Relaxed structures: Mg2CdZnO4

In Mg2CdZnO4, one Zn atom in 4 was replaced by B or Bi. All runs used one cell of 32 atoms, in which the atoms and the lattice relaxed.

B substituting for Zn in Mg2CdZnO4 (Pmm2), 1 in 4, spin-polarized, relaxed in r2SCAN:
{"group": "Fmm2", "cell": {"a": 8.622, "b": 12.275, "c": 12.799}, "sites": [["B", "4a", 0, 0, 0.9304], ["Cd", "16e", 0.2405, 0.1202, 0.1218], ["Mg", "4a", 0, 0, 0.2574], ["Mg", "4a", 0, 0, 0.7373], ["Mg", "8c", 0, 0.2464, 0.7625], ["Mg", "16e", 0.2463, 0.1253, 0.8745], ["O", "8b", 0.25, 0.25, 0.2692], ["O", "8b", 0.25, 0.25, 0.488], ["O", "8c", 0, 0.1063, 0.8605], ["O", "8c", 0, 0.1182, 0.6253], ["O", "8c", 0, 0.1231, 0.3872], ["O", "8c", 0, 0.1462, 0.1476], ["O", "8d", 0.1551, 0, 0.9785], ["O", "8d", 0.2383, 0, 0.2652], ["Zn", "4a", 0, 0, 0.4969], ["Zn", "8c", 0, 0.243, 0.5124]]}

B substituting for Zn in Mg2CdZnO4 (Pmm2), 1 in 4, spin-polarized, relaxed in PBEsol:
{"group": "Fmm2", "cell": {"a": 8.618, "b": 12.303, "c": 12.776}, "sites": [["B", "4a", 0, 0, 0.9305], ["Cd", "16e", 0.2405, 0.1205, 0.122], ["Mg", "4a", 0, 0, 0.2561], ["Mg", "4a", 0, 0, 0.7366], ["Mg", "8c", 0, 0.2464, 0.763], ["Mg", "16e", 0.2468, 0.125, 0.8752], ["O", "8b", 0.25, 0.25, 0.2694], ["O", "8b", 0.25, 0.25, 0.4883], ["O", "8c", 0, 0.1056, 0.8609], ["O", "8c", 0, 0.1169, 0.6233], ["O", "8c", 0, 0.1227, 0.3874], ["O", "8c", 0, 0.1473, 0.1468], ["O", "8d", 0.1559, 0, 0.9792], ["O", "8d", 0.2384, 0, 0.2647], ["Zn", "4a", 0, 0, 0.497], ["Zn", "8c", 0, 0.2432, 0.5127]]}

Bi substituting for Zn in Mg2CdZnO4 (Pmm2), 1 in 4, relaxed in r2SCAN:
{"group": "Fmm2", "cell": {"a": 8.799, "b": 12.451, "c": 12.906}, "sites": [["Bi", "4a", 0, 0, 0.9937], ["Cd", "16e", 0.2485, 0.1281, 0.1266], ["Mg", "4a", 0, 0, 0.2597], ["Mg", "4a", 0, 0, 0.7454], ["Mg", "8c", 0, 0.2498, 0.756], ["Mg", "16e", 0.2439, 0.1267, 0.3703], ["O", "8b", 0.25, 0.25, 0.265], ["O", "8b", 0.25, 0.25, 0.4852], ["O", "8c", 0, 0.1227, 0.8622], ["O", "8c", 0, 0.1247, 0.6271], ["O", "8c", 0, 0.126, 0.1514], ["O", "8c", 0, 0.1265, 0.3741], ["O", "8d", 0.233, 0, 0.4819], ["O", "8d", 0.2492, 0, 0.7628], ["Zn", "4a", 0, 0, 0.494], ["Zn", "8c", 0, 0.2352, 0.4939]]}

Bi substituting for Zn in Mg2CdZnO4 (Pmm2), 1 in 4, relaxed in PBEsol:
{"group": "Fmm2", "cell": {"a": 8.816, "b": 12.473, "c": 12.836}, "sites": [["Bi", "4a", 0, 0, 0.9961], ["Cd", "16e", 0.2495, 0.1282, 0.1267], ["Mg", "4a", 0, 0, 0.2596], ["Mg", "4a", 0, 0, 0.7459], ["Mg", "8c", 0, 0.2498, 0.7549], ["Mg", "16e", 0.2443, 0.1268, 0.371], ["O", "8b", 0.25, 0.25, 0.2645], ["O", "8b", 0.25, 0.25, 0.4857], ["O", "8c", 0, 0.1244, 0.8639], ["O", "8c", 0, 0.1252, 0.6271], ["O", "8c", 0, 0.1258, 0.148], ["O", "8c", 0, 0.1264, 0.3732], ["O", "8d", 0.2328, 0, 0.4829], ["O", "8d", 0.2489, 0, 0.7629], ["Zn", "4a", 0, 0, 0.4948], ["Zn", "8c", 0, 0.2358, 0.4933]]}
